Computed properties of SnPtSe4 (P21/m)

The starting structure is that of SnSe2 (P-3m1), with 1/2 of the Sn replaced by Pt in one ordered arrangement.

Method
VASP relaxed the cell in rev-vdW-DF2, with PBE PAW potentials (Se, Sn_d, Pt), a 450 eV cutoff, Gaussian smearing of 0.02 eV. That geometry also served for GLLB-SC (GPAW).

Computing times, on virtual CPUs of a shared server
Method | k-points | One run
rev-vdW-DF2 (VASP) | 3×7×3 | not given
GLLB-SC (GPAW) | 3×7×3 | 4.5 min on 2 CPUs
HSE06@PBE (GPAW) | 2×4×2 | 3.2 min on 4 CPUs
One run is the wall time to compute the 12-atom cell from scratch, at fixed geometry with those k-points, plus any analysis of its bands, orbitals and charges, which differs between methods.

Spin-orbit coupling is left out of the properties listed below, though the crystal holds Pt.

Structure
The crystal is monoclinic (P21/m). Its primitive cell in POSCAR format:
SnPtSe4
1.0
8.9425 0 -0.507
0 3.8325 0
-0.7338 0 8.3583
Se Sn Pt
8 2 2
Direct
0.1708 0.25 0.623
0.3465 0.75 0.9298
0.8907 0.75 0.8471
0.1093 0.25 0.1529
0.6535 0.25 0.0702
0.8292 0.75 0.377
0.4333 0.75 0.3342
0.5667 0.25 0.6658
0.1377 0.75 0.3855
0.8623 0.25 0.6145
0.6138 0.75 0.8676
0.3862 0.25 0.1324

Sn has 6 Se at 2.72 to 2.75 Å; Pt has 6 Se at 2.51 to 2.55 Å.

Properties
Band gap (eV): rev-vdW-DF2 gives 0.17, GLLB-SC gives 0.43
Formation energy (eV/atom): rev-vdW-DF2 gives −0.371
Volume per atom (Å³): rev-vdW-DF2 gives 23.75